Relaxed structures: ZnSnO2

In ZnSnO2, every Sn atom was replaced by Fe, Cu or Pb. Each began in the structure of ZnSnO2, and the atoms and the lattice relaxed within its symmetry.

ZnFeO2 (P4/mmm), spin-polarized, unstable to distortion according to a learned potential, relaxed in rev-vdW-DF2 (VASP):
{"group": "P4/mmm", "cell": {"a": 3.786, "c": 2.839}, "sites": [["Fe", "1a", 0, 0, 0], ["O", "2f", 0, 0.5, 0], ["Zn", "1d", 0.5, 0.5, 0.5]]}

ZnPbO2 (P4mm), unstable to distortion according to a learned potential, relaxed in rev-vdW-DF2 (VASP):
{"group": "P4mm", "cell": {"a": 4.009, "c": 4.074}, "sites": [["O", "2c", 0, 0.5, 0.9428], ["Pb", "1a", 0, 0, 0.255], ["Zn", "1b", 0.5, 0.5, 0.8594]]}

ZnPbO2 (P4mm), held on the lattice of ZnSnO2, relaxed in rev-vdW-DF2 (VASP):
{"group": "P4mm", "cell": {"a": 3.882, "c": 4.581}, "sites": [["O", "2c", 0, 0.5, 0.9554], ["Pb", "1a", 0, 0, 0.2351], ["Zn", "1b", 0.5, 0.5, 0.854]]}
